Relaxed structures: Ni9Sn2Sb

One point defect at a time was put into Ni9Sn2Sb: Ni vacancy (site 2 of 4); Ni vacancy (site 3 of 4); Sn vacancy. The perfect cell has 48 atoms. Its lattice was held, and the atoms relaxed.

Ni9Sn2Sb (I4/mmm), relaxed in r2SCAN:
{"group": "I4/mmm", "cell": {"a": 3.751, "c": 21.419}, "sites": [["Ni", "2b", 0, 0, 0.5], ["Ni", "4d", 0, 0.5, 0.25], ["Ni", "4e", 0, 0, 0.1673], ["Ni", "8g", 0, 0.5, 0.0828], ["Sb", "2a", 0, 0, 0], ["Sn", "4e", 0, 0, 0.3336]]}

Ni9Sn2Sb (I4/mmm), relaxed in PBEsol:
{"group": "I4/mmm", "cell": {"a": 3.733, "c": 21.412}, "sites": [["Ni", "2b", 0, 0, 0.5], ["Ni", "4d", 0, 0.5, 0.25], ["Ni", "4e", 0, 0, 0.1673], ["Ni", "8g", 0, 0.5, 0.0827], ["Sb", "2a", 0, 0, 0], ["Sn", "4e", 0, 0, 0.3336]]}

A neutral Ni vacancy (site 2 of 4) in Ni9Sn2Sb (I4/mmm), 48-atom cell, relaxed in r2SCAN:
47
Lattice="-7.5021 0 0 0 7.5021 0 1.8755 1.8755 -10.7094" pbc="T T T"
Ni -3.737 3.749 -10.697
Ni -0.014 3.749 -10.697
Ni -3.746 7.504 -10.708
Ni -0.005 7.504 -10.708
Sb -1.876 1.918 -10.634
Sb -1.876 5.583 -10.633
Ni -5.627 3.751 -8.95
Ni -3.776 1.838 -8.938
Ni 0.026 1.837 -8.938
Ni -3.777 5.664 -8.938
Ni 0.026 5.663 -8.939
Ni -5.627 7.502 -8.936
Ni -1.875 7.502 -8.912
Sn -3.681 3.751 -7.243
Sn -0.069 3.752 -7.242
Ni -5.628 1.894 -7.135
Ni -1.875 1.856 -7.11
Ni -5.628 5.608 -7.135
Ni -1.875 5.646 -7.11
Sn -3.764 7.502 -7.125
Sn 0.013 7.501 -7.123
Ni -3.752 1.904 -5.376
Ni 0 1.904 -5.37
Ni -5.626 3.753 -5.407
Ni -1.875 3.754 -5.38
Ni -3.752 5.599 -5.372
Ni -0.001 5.599 -5.365
Ni -5.626 7.499 -5.347
Ni -1.876 7.499 -5.331
Sn -5.622 1.885 -3.575
Sn -1.88 1.883 -3.566
Ni -3.751 3.751 -3.581
Ni 0 3.751 -3.586
Sn -5.617 5.617 -3.564
Sn -1.885 5.62 -3.554
Ni -3.75 7.502 -3.583
Ni 0 7.502 -3.588
Ni -3.753 1.874 -1.753
Ni 0.003 1.875 -1.786
Ni -5.61 3.747 -1.758
Ni -1.893 3.747 -1.754
Ni 0.003 5.627 -1.779
Ni -5.61 7.508 -1.768
Ni -1.892 7.507 -1.763
Ni -3.753 5.627 -1.725
Sb 0 3.755 -0.011
Sb 0.001 7.498 -0.013

A neutral Ni vacancy (site 2 of 4) in Ni9Sn2Sb (I4/mmm), 48-atom cell, relaxed in PBEsol:
47
Lattice="-7.4659 0 0 0 7.4659 0 1.8665 1.8665 -10.7062" pbc="T T T"
Ni -3.724 3.731 -10.694
Ni -0.009 3.731 -10.695
Sb -1.867 1.914 -10.625
Sb -1.867 5.551 -10.624
Ni -3.761 1.827 -8.935
Ni 0.029 1.827 -8.936
Ni -5.6 3.733 -8.948
Ni -3.762 5.639 -8.937
Ni 0.029 5.638 -8.937
Ni -5.6 7.466 -8.934
Ni -1.866 7.466 -8.911
Sn -3.659 3.734 -7.245
Sn -0.073 3.734 -7.245
Ni -1.865 1.844 -7.108
Ni -5.601 1.886 -7.131
Ni -5.601 5.579 -7.131
Ni -1.866 5.622 -7.109
Sn -3.746 7.465 -7.122
Sn 0.014 7.465 -7.12
Ni -3.734 1.897 -5.374
Ni 0 1.896 -5.369
Ni -5.599 3.735 -5.405
Ni -1.866 3.736 -5.379
Ni -3.734 5.571 -5.371
Ni 0 5.571 -5.363
Ni -5.599 7.463 -5.345
Ni -1.867 7.463 -5.33
Sn -5.594 1.876 -3.574
Sn -1.871 1.874 -3.565
Ni -3.733 3.733 -3.58
Ni 0 3.733 -3.584
Sn -5.59 5.59 -3.562
Sn -1.876 5.592 -3.552
Ni -3.733 7.466 -3.582
Ni 0 7.466 -3.587
Ni -3.735 1.865 -1.751
Ni 0.002 1.866 -1.785
Ni -5.58 3.729 -1.756
Ni -1.886 3.729 -1.753
Ni 0.003 5.6 -1.778
Ni -5.581 7.471 -1.766
Ni -1.886 7.471 -1.762
Ni -3.735 5.6 -1.723
Sb 0.001 3.737 -0.014
Ni -5.592 5.601 0
Ni -1.873 5.601 -0.001
Sb 0.001 7.462 -0.015

A neutral Ni vacancy (site 3 of 4) in Ni9Sn2Sb (I4/mmm), 48-atom cell, relaxed in r2SCAN:
47
Lattice="-7.5021 0 0 0 7.5021 0 1.8755 1.8755 -10.7094" pbc="T T T"
Sb -5.627 1.877 -10.687
Sb -1.874 5.626 -10.687
Ni -3.745 1.872 -8.934
Ni -0.006 1.883 -8.931
Ni -1.868 3.745 -8.931
Ni -5.635 3.764 -8.938
Ni -3.764 5.629 -8.942
Ni 0.013 5.618 -8.938
Ni -5.624 7.489 -8.942
Ni -1.879 7.508 -8.934
Sn -3.753 3.752 -7.155
Sn 0.001 7.5 -7.155
Ni -5.623 1.871 -7.12
Ni -1.88 1.872 -7.113
Sn 0.001 3.752 -7.122
Ni -5.622 5.631 -7.111
Ni -1.88 5.631 -7.12
Sn -3.752 7.501 -7.138
Ni 0 1.856 -5.362
Ni -5.607 3.749 -5.361
Ni -1.895 3.751 -5.362
Ni -0.002 5.647 -5.361
Ni -3.752 1.874 -5.341
Ni -3.749 5.628 -5.34
Ni -5.625 7.504 -5.34
Ni -1.877 7.501 -5.341
Sn -5.666 1.915 -3.565
Sn -1.837 1.914 -3.567
Ni -3.751 3.751 -3.586
Sn -5.666 5.588 -3.567
Sn -1.836 5.588 -3.565
Ni -3.751 7.502 -3.583
Ni 0 7.502 -3.586
Ni 0.001 1.85 -1.766
Ni -3.752 1.877 -1.789
Ni -5.6 3.752 -1.763
Ni -1.901 3.752 -1.766
Ni -3.751 5.625 -1.788
Ni 0.001 5.653 -1.763
Ni -5.628 7.502 -1.788
Ni -1.874 7.501 -1.789
Sb -3.75 0.001 -0.008
Ni -5.62 1.869 -0.01
Ni -1.882 1.869 -0.016
Sb -0.001 3.75 -0.032
Ni -5.62 5.633 -0.009
Ni -1.882 5.633 -0.01

A neutral Ni vacancy (site 3 of 4) in Ni9Sn2Sb (I4/mmm), 48-atom cell, relaxed in PBEsol:
47
Lattice="-7.4659 0 0 0 7.4659 0 1.8665 1.8665 -10.7062" pbc="T T T"
Sb -5.6 1.868 -10.686
Sb -1.865 5.599 -10.686
Ni -3.727 1.863 -8.932
Ni -0.005 1.873 -8.93
Ni -5.606 3.744 -8.936
Ni -1.86 3.728 -8.93
Ni -3.744 5.602 -8.94
Ni 0.011 5.593 -8.936
Ni -5.597 7.455 -8.94
Ni -1.87 7.472 -8.932
Sn -3.734 3.734 -7.151
Sn 0.001 7.464 -7.151
Ni -5.595 1.862 -7.119
Ni -1.871 1.862 -7.112
Sn 0.001 3.734 -7.125
Ni -5.595 5.604 -7.11
Ni -1.871 5.604 -7.119
Sn -3.734 7.465 -7.135
Ni 0 1.85 -5.362
Ni -5.583 3.731 -5.361
Ni -1.883 3.733 -5.362
Ni -0.002 5.616 -5.361
Ni -3.734 1.865 -5.337
Ni -3.731 5.602 -5.336
Ni -5.597 7.468 -5.336
Ni -1.868 7.465 -5.337
Sn -5.642 1.91 -3.564
Sn -1.824 1.909 -3.565
Ni -3.733 3.733 -3.584
Sn -5.642 5.557 -3.566
Sn -1.823 5.557 -3.564
Ni -3.733 7.466 -3.582
Ni 0 7.466 -3.584
Ni 0.001 1.844 -1.762
Ni -3.734 1.867 -1.79
Ni -5.577 3.734 -1.759
Ni -1.889 3.733 -1.762
Ni -3.733 5.599 -1.79
Ni 0.001 5.622 -1.759
Ni -5.6 7.466 -1.79
Ni -1.866 7.465 -1.79
Ni -5.592 1.859 -0.01
Ni -1.874 1.859 -0.015
Sb -0.001 3.732 -0.027
Ni -5.592 5.607 -0.008
Ni -1.874 5.607 -0.01
Sb -3.732 7.466 -0.009

A neutral Sn vacancy in Ni9Sn2Sb (I4/mmm), 48-atom cell, relaxed in r2SCAN:
47
Lattice="-7.5021 0 0 0 7.5021 0 1.8755 1.8755 -10.7094" pbc="T T T"
Sb -1.865 1.886 -10.7
Sb 1.864 1.887 -10.686
Sb -1.864 5.615 -10.686
Sb 1.865 5.616 -10.701
Ni -3.75 7.503 -10.681
Ni -3.751 3.751 -10.627
Ni 0 3.751 -10.646
Ni 0 7.502 -10.627
Ni -3.749 1.877 -8.919
Ni -3.754 5.626 -8.918
Ni -5.627 7.499 -8.918
Ni -1.874 7.504 -8.919
Ni -0.001 1.972 -8.835
Ni -1.779 3.75 -8.835
Ni -5.724 3.753 -8.834
Ni 0.002 5.529 -8.834
Ni -5.674 1.924 -7.133
Ni -1.828 1.923 -7.134
Sn -3.751 3.751 -7.139
Ni -5.673 5.58 -7.132
Ni -1.827 5.579 -7.133
Sn -3.751 7.502 -7.145
Sn 0 7.502 -7.139
Ni -0.001 1.979 -5.457
Ni -1.772 3.75 -5.457
Ni -5.73 3.753 -5.456
Ni 0.002 5.523 -5.456
Ni -3.749 1.873 -5.376
Ni -3.754 5.628 -5.375
Ni -5.625 7.499 -5.375
Ni -1.878 7.504 -5.376
Ni -3.751 3.751 -3.654
Ni 0 7.502 -3.654
Sn -5.638 1.887 -3.595
Sn -1.864 1.887 -3.583
Ni 0 3.751 -3.633
Sn -5.638 5.615 -3.58
Sn -1.864 5.615 -3.595
Ni -3.752 7.502 -3.6
Ni -3.757 1.879 -1.778
Ni 0.005 1.869 -1.772
Ni -5.619 3.746 -1.766
Ni -1.882 3.756 -1.772
Ni -3.746 5.623 -1.772
Ni -0.005 5.634 -1.766
Ni -5.63 7.507 -1.772
Ni -1.872 7.496 -1.778

A neutral Sn vacancy in Ni9Sn2Sb (I4/mmm), 48-atom cell, relaxed in PBEsol:
47
Lattice="-7.4659 0 0 0 7.4659 0 1.8665 1.8665 -10.7062" pbc="T T T"
Sb -1.856 1.877 -10.696
Sb 1.855 1.878 -10.683
Sb -1.855 5.588 -10.683
Sb 1.856 5.589 -10.698
Ni -3.732 7.467 -10.678
Ni -3.733 3.732 -10.624
Ni 0 3.733 -10.644
Ni -0.001 7.466 -10.624
Ni -3.731 1.867 -8.917
Ni -3.736 5.599 -8.917
Ni -5.6 7.463 -8.917
Ni -1.866 7.468 -8.917
Ni -0.001 1.961 -8.835
Ni -5.695 3.735 -8.834
Ni -1.772 3.732 -8.835
Ni 0.002 5.504 -8.834
Ni -5.648 1.915 -7.132
Ni -1.819 1.914 -7.133
Sn -3.733 3.733 -7.137
Ni -5.647 5.552 -7.131
Ni -1.818 5.551 -7.132
Sn -3.733 7.466 -7.142
Sn 0 7.466 -7.137
Ni -0.001 1.968 -5.454
Ni -5.701 3.735 -5.454
Ni -1.765 3.732 -5.454
Ni 0.002 5.498 -5.454
Ni -3.73 1.865 -5.374
Ni -3.735 5.6 -5.373
Ni -5.598 7.463 -5.373
Ni -1.868 7.468 -5.374
Ni -3.733 3.733 -3.652
Ni 0 7.466 -3.652
Sn -5.611 1.878 -3.593
Sn -1.856 1.877 -3.581
Ni 0 3.733 -3.631
Sn -5.61 5.588 -3.579
Sn -1.855 5.588 -3.593
Ni -3.733 7.465 -3.599
Ni -3.739 1.87 -1.775
Ni 0.006 1.86 -1.771
Ni -5.592 3.728 -1.765
Ni -1.873 3.739 -1.771
Ni -3.728 5.596 -1.77
Ni -0.005 5.607 -1.765
Ni -5.603 7.471 -1.77
Ni -1.863 7.46 -1.775
